Relaxed structures: Mg3Cd3S2Se4

In Mg3Cd3S2Se4, one Se atom in 12 (site 2 of 4) was replaced by Br, Sb or Bi. All runs used one cell of 36 atoms, in which the atoms and the lattice relaxed.

Mg3Cd3S2Se4 (Cm), relaxed in r2SCAN+D3(BJ):
{"group": "Cm", "cell": {"a": 15.434, "b": 4.201, "c": 9.941, "beta": 105.11}, "sites": [["Cd", "2a", 0.2248, 0.5, 0.9484], ["Cd", "2a", 0.3934, 0, 0.277], ["Cd", "2a", 0.4423, 0, 0.8893], ["Mg", "2a", 0.0554, 0, 0.6017], ["Mg", "2a", 0.108, 0, 0.2288], ["Mg", "2a", 0.2769, 0.5, 0.5532], ["S", "2a", 0.3195, 0, 0.0167], ["S", "2a", 0.4888, 0.5, 0.3494], ["Se", "2a", 0.0965, 0.5, 0.0803], ["Se", "2a", 0.1506, 0.5, 0.6761], ["Se", "2a", 0.2621, 0, 0.4036], ["Se", "2a", 0.4299, 0.5, 0.7272]]}

Br substituting for Se (site 2 of 4) in Mg3Cd3S2Se4 (Cm), 1 in 12, relaxed in r2SCAN:
36
Lattice="2.6555 0 -9.7068 -7.8196 6.364 -0.0051 7.8196 6.364 0.0051" pbc="T T T"
S -0.186 6.364 -9.551
S 7.582 4.246 -9.535
S 7.582 8.483 -9.535
Se 3.97 2.113 -8.911
Se 3.939 6.364 -8.938
Se 3.97 10.616 -8.911
Mg 3.739 4.252 -7.478
Mg -4.125 6.364 -7.471
Mg 3.739 8.476 -7.478
Cd 0.251 2.148 -7.023
Cd 0.252 6.364 -7.026
Cd 0.251 10.58 -7.023
S 1.567 4.247 -6.324
S 9.338 6.364 -6.312
S 1.567 8.481 -6.324
Se 5.688 4.234 -5.779
Se -2.158 6.364 -5.804
Se 5.688 8.494 -5.779
Mg 5.451 6.364 -4.414
Mg -2.332 4.255 -4.348
Mg -2.332 8.473 -4.348
Mg -5.768 6.364 -3.954
Mg 1.953 4.249 -3.899
Mg 1.953 8.479 -3.899
Se 3.205 2.125 -3.133
Se 3.238 6.364 -3.145
Se 3.205 10.604 -3.133
Se -0.352 4.256 -2.711
Br 7.477 6.364 -2.682
Se -0.352 8.472 -2.711
Cd -0.613 6.364 -1.093
Cd -0.643 2.399 -0.908
Cd -0.643 10.329 -0.908
Cd -4.151 4.264 -0.484
Cd 3.631 6.364 -0.488
Cd -4.151 8.464 -0.484

Br substituting for Se (site 2 of 4) in Mg3Cd3S2Se4 (Cm), 1 in 12, relaxed in PBEsol:
36
Lattice="2.6411 0 -9.6467 -7.7709 6.3325 -0.0034 7.7709 6.3325 0.0034" pbc="T T T"
S 7.537 4.222 -9.479
S -0.183 6.332 -9.491
S 7.537 8.443 -9.479
Se 3.954 2.1 -8.872
Se 3.928 6.332 -8.903
Se 3.954 10.565 -8.872
Mg 3.713 4.232 -7.441
Mg -4.112 6.332 -7.425
Mg 3.713 8.433 -7.441
Cd 0.249 2.141 -6.988
Cd 0.248 6.332 -6.987
Cd 0.249 10.524 -6.988
S 1.537 4.228 -6.299
S 9.25 6.332 -6.286
S 1.537 8.437 -6.299
Se 5.666 4.209 -5.753
Se -2.135 6.332 -5.776
Se 5.666 8.456 -5.753
Mg 5.434 6.332 -4.382
Mg -2.318 4.236 -4.313
Mg -2.318 8.429 -4.313
Mg 1.944 4.231 -3.88
Mg -5.737 6.332 -3.929
Mg 1.944 8.434 -3.88
Se 3.183 2.115 -3.095
Se 3.227 6.332 -3.111
Se 3.183 10.549 -3.095
Se -0.348 4.239 -2.675
Se -0.348 8.426 -2.675
Br 7.432 6.332 -2.628
Cd -0.614 6.332 -1.08
Cd -0.64 2.381 -0.903
Cd -0.64 10.284 -0.903
Cd -4.116 4.244 -0.473
Cd 3.622 6.332 -0.482
Cd -4.116 8.42 -0.473

Br substituting for Se (site 2 of 4) in Mg3Cd3S2Se4 (Cm), 1 in 12, relaxed in r2SCAN+D3(BJ):
36
Lattice="2.6433 0 -9.6505 -7.7794 6.3267 -0.004 7.7794 6.3267 0.004" pbc="T T T"
S 7.544 4.224 -9.482
S -0.18 6.327 -9.497
S 7.544 8.43 -9.482
Se 3.951 2.097 -8.859
Se 3.916 6.327 -8.886
Se 3.951 10.556 -8.859
Mg 3.722 4.226 -7.437
Mg -4.108 6.327 -7.423
Mg 3.722 8.427 -7.437
Cd 0.25 2.137 -6.982
Cd 0.251 6.327 -6.984
Cd 0.25 10.516 -6.982
S 1.561 4.223 -6.288
S 9.285 6.327 -6.273
S 1.561 8.43 -6.288
Se -2.147 6.327 -5.772
Se 5.659 4.21 -5.746
Se 5.659 8.444 -5.746
Mg 5.429 6.327 -4.384
Mg -2.323 4.231 -4.322
Mg -2.323 8.422 -4.322
Mg 1.948 4.226 -3.877
Mg -5.74 6.327 -3.925
Mg 1.948 8.428 -3.877
Se 3.188 2.113 -3.111
Se 3.224 6.327 -3.125
Se 3.188 10.541 -3.111
Se -0.347 4.229 -2.703
Br 7.442 6.327 -2.659
Se -0.347 8.424 -2.703
Cd -0.609 6.327 -1.095
Cd -0.639 2.376 -0.91
Cd -0.639 10.278 -0.91
Cd -4.13 4.238 -0.476
Cd 3.607 6.327 -0.483
Cd -4.13 8.415 -0.476

Sb substituting for Se (site 2 of 4) in Mg3Cd3S2Se4 (Cm), 1 in 12, spin-polarized, relaxed in r2SCAN:
36
Lattice="2.6508 0 -9.7466 -7.8568 6.2674 -0.0191 7.8568 6.2674 0.0191" pbc="T T T"
S -0.196 6.267 -9.587
S 7.588 4.189 -9.508
S 7.588 8.346 -9.508
Se 4.007 2.091 -8.964
Se 3.906 6.267 -8.997
Se 4.007 10.444 -8.964
Mg 3.694 4.174 -7.528
Mg -4.021 6.267 -7.53
Mg 3.694 8.36 -7.528
Cd 0.238 6.267 -7.058
Cd 0.22 2.049 -7.013
Cd 0.22 10.485 -7.013
S 9.504 6.267 -6.39
S 1.537 4.161 -6.323
S 1.537 8.374 -6.323
Se 5.657 4.176 -5.88
Se 5.657 8.358 -5.88
Se -2.114 6.267 -5.784
Mg -2.262 4.127 -4.356
Mg 5.303 6.267 -4.438
Mg -2.262 8.408 -4.356
Mg -5.684 6.267 -4.011
Mg 1.872 4.137 -3.87
Mg 1.872 8.398 -3.87
Se 3.325 2.135 -3.149
Se 3.096 6.267 -3.125
Se 3.325 10.399 -3.149
Sb 7.515 6.267 -2.837
Se -0.388 4.069 -2.612
Se -0.388 8.466 -2.612
Cd -0.619 6.267 -1.126
Cd -0.656 1.98 -0.912
Cd -0.656 10.555 -0.912
Cd -4.173 4.185 -0.53
Cd 3.625 6.267 -0.496
Cd -4.173 8.35 -0.53

Sb substituting for Se (site 2 of 4) in Mg3Cd3S2Se4 (Cm), 1 in 12, spin-polarized, relaxed in PBEsol:
36
Lattice="2.6775 0 -9.6731 -7.7832 6.2767 0.0226 7.7832 6.2767 -0.0226" pbc="T T T"
S 7.551 4.174 -9.473
S -0.177 6.277 -9.491
S 7.551 8.38 -9.473
Se 3.979 2.113 -8.937
Se 3.943 6.277 -8.912
Se 3.979 10.441 -8.937
Mg 3.705 4.179 -7.467
Mg -3.977 6.277 -7.503
Mg 3.705 8.375 -7.467
Cd 0.27 2.072 -6.969
Cd 0.259 6.277 -6.989
Cd 0.27 10.481 -6.969
S 9.414 6.277 -6.427
S 1.541 4.18 -6.281
S 1.541 8.374 -6.281
Se 5.681 4.185 -5.827
Se -2.085 6.277 -5.751
Se 5.681 8.368 -5.827
Mg 5.318 6.277 -4.397
Mg -2.207 4.155 -4.303
Mg -2.207 8.399 -4.303
Mg -5.58 6.277 -3.994
Mg 1.89 4.156 -3.835
Mg 1.89 8.397 -3.835
Se 3.315 2.137 -3.133
Se 3.129 6.277 -3.086
Se 3.315 10.416 -3.133
Sb 7.548 6.277 -2.763
Se -0.351 4.151 -2.561
Se -0.351 8.402 -2.561
Cd -0.633 6.277 -1.054
Cd -0.705 2.04 -0.981
Cd -0.705 10.513 -0.981
Cd -4.161 4.197 -0.489
Cd 3.612 6.277 -0.475
Cd -4.161 8.356 -0.489

Sb substituting for Se (site 2 of 4) in Mg3Cd3S2Se4 (Cm), 1 in 12, spin-polarized, relaxed in r2SCAN+D3(BJ):
36
Lattice="2.6374 0 -9.6952 -7.8177 6.2256 -0.0192 7.8177 6.2256 0.0192" pbc="T T T"
S 7.55 4.163 -9.454
S -0.192 6.226 -9.536
S 7.55 8.288 -9.454
Se 3.879 6.226 -8.951
Se 3.989 2.075 -8.92
Se 3.989 10.376 -8.92
Mg 3.669 4.145 -7.49
Mg -3.991 6.226 -7.488
Mg 3.669 8.306 -7.49
Cd 0.217 2.031 -6.972
Cd 0.238 6.226 -7.021
Cd 0.217 10.42 -6.972
S 9.465 6.226 -6.357
S 1.527 4.131 -6.287
S 1.527 8.32 -6.287
Se 5.624 4.15 -5.855
Se 5.624 8.301 -5.855
Se -2.1 6.226 -5.749
Mg 5.262 6.226 -4.416
Mg -2.246 4.095 -4.332
Mg -2.246 8.356 -4.332
Mg -5.643 6.226 -3.993
Mg 1.86 4.106 -3.847
Mg 1.86 8.345 -3.847
Se 3.314 2.124 -3.131
Se 3.073 6.226 -3.103
Se 3.314 10.327 -3.131
Sb 7.481 6.226 -2.844
Se -0.385 4.031 -2.595
Se -0.385 8.42 -2.595
Cd -0.618 6.226 -1.129
Cd -0.655 1.946 -0.906
Cd -0.655 10.505 -0.906
Cd -4.15 4.157 -0.527
Cd 3.6 6.226 -0.489
Cd -4.15 8.295 -0.527

Bi substituting for Se (site 2 of 4) in Mg3Cd3S2Se4 (Cm), 1 in 12, relaxed in r2SCAN:
36
Lattice="2.6473 0 -9.7812 -7.8843 6.2287 -0.0294 7.8843 6.2287 0.0294" pbc="T T T"
S -0.199 6.229 -9.612
S 7.604 4.167 -9.514
S 7.604 8.29 -9.514
Se 4.003 2.078 -9.007
Se 3.884 6.229 -9.038
Se 4.003 10.379 -9.007
Mg 3.683 4.144 -7.558
Mg -4.033 6.229 -7.571
Mg 3.683 8.314 -7.558
Cd 0.225 6.229 -7.08
Cd 0.209 2.029 -7.031
Cd 0.209 10.428 -7.031
S 9.551 6.229 -6.396
S 1.534 4.133 -6.331
S 1.534 8.324 -6.331
Se 5.655 4.151 -5.92
Se 5.655 8.306 -5.92
Se -2.135 6.229 -5.81
Mg 5.246 6.229 -4.474
Mg -2.265 4.087 -4.378
Mg -2.265 8.37 -4.378
Mg -5.61 6.229 -4.053
Mg 1.869 4.103 -3.876
Mg 1.869 8.354 -3.876
Se 3.364 2.139 -3.137
Se 3.084 6.229 -3.107
Se 3.364 10.318 -3.137
Bi 7.556 6.229 -2.939
Se -0.396 4.021 -2.621
Se -0.396 8.436 -2.621
Cd -0.629 6.229 -1.147
Cd -0.67 1.916 -0.909
Cd -0.67 10.541 -0.909
Cd -4.188 4.157 -0.52
Cd 3.622 6.229 -0.471
Cd -4.188 8.3 -0.52

Bi substituting for Se (site 2 of 4) in Mg3Cd3S2Se4 (Cm), 1 in 12, relaxed in PBEsol:
36
Lattice="2.6298 0 -9.7324 -7.8435 6.1769 -0.0323 7.8435 6.1769 0.0323" pbc="T T T"
S -0.194 6.177 -9.559
S 7.568 4.14 -9.461
S 7.568 8.214 -9.461
Se 3.984 2.057 -8.99
Se 3.858 6.177 -9.016
Se 3.984 10.297 -8.99
Mg 3.644 4.105 -7.531
Mg -4.012 6.177 -7.541
Mg 3.644 8.248 -7.531
Cd 0.204 2.008 -7.002
Cd 0.211 6.177 -7.047
Cd 0.204 10.346 -7.002
S 9.488 6.177 -6.366
S 1.5 4.099 -6.302
S 1.5 8.255 -6.302
Se 5.627 4.12 -5.911
Se 5.627 8.233 -5.911
Se -2.123 6.177 -5.777
Mg 5.188 6.177 -4.448
Mg -2.238 4.038 -4.349
Mg -2.238 8.316 -4.349
Mg -5.538 6.177 -4.042
Mg 1.843 4.06 -3.85
Mg 1.843 8.293 -3.85
Se 3.364 2.134 -3.095
Se 3.05 6.177 -3.061
Se 3.364 10.22 -3.095
Bi 7.529 6.177 -2.969
Se -0.399 3.964 -2.574
Se -0.399 8.39 -2.574
Cd -0.633 6.177 -1.149
Cd -0.672 1.852 -0.905
Cd -0.672 10.502 -0.905
Cd -4.15 4.121 -0.507
Cd 3.606 6.177 -0.453
Cd -4.15 8.233 -0.507

Bi substituting for Se (site 2 of 4) in Mg3Cd3S2Se4 (Cm), 1 in 12, relaxed in r2SCAN+D3(BJ):
36
Lattice="2.6295 0 -9.731 -7.8459 6.1842 -0.0332 7.8459 6.1842 0.0332" pbc="T T T"
S -0.196 6.184 -9.562
S 7.567 4.14 -9.458
S 7.567 8.228 -9.458
Se 3.982 2.061 -8.963
Se 3.856 6.184 -8.996
Se 3.982 10.307 -8.963
Mg 3.654 4.114 -7.522
Mg -4.007 6.184 -7.531
Mg 3.654 8.255 -7.522
Cd 0.203 2.01 -6.991
Cd 0.222 6.184 -7.044
Cd 0.203 10.359 -6.991
S 9.511 6.184 -6.357
S 1.522 4.101 -6.294
S 1.522 8.267 -6.294
Se 5.618 4.123 -5.895
Se 5.618 8.245 -5.895
Se -2.124 6.184 -5.776
Mg 5.198 6.184 -4.452
Mg -2.252 4.052 -4.355
Mg -2.252 8.316 -4.355
Mg -5.574 6.184 -4.035
Mg 1.852 4.068 -3.854
Mg 1.852 8.3 -3.854
Se 3.352 2.127 -3.115
Se 3.055 6.184 -3.084
Se 3.352 10.241 -3.115
Bi 7.514 6.184 -2.948
Se -0.397 3.977 -2.605
Se -0.397 8.391 -2.605
Cd -0.625 6.184 -1.154
Cd -0.665 1.878 -0.903
Cd -0.665 10.49 -0.903
Cd -4.163 4.128 -0.519
Cd 3.603 6.184 -0.466
Cd -4.163 8.241 -0.519
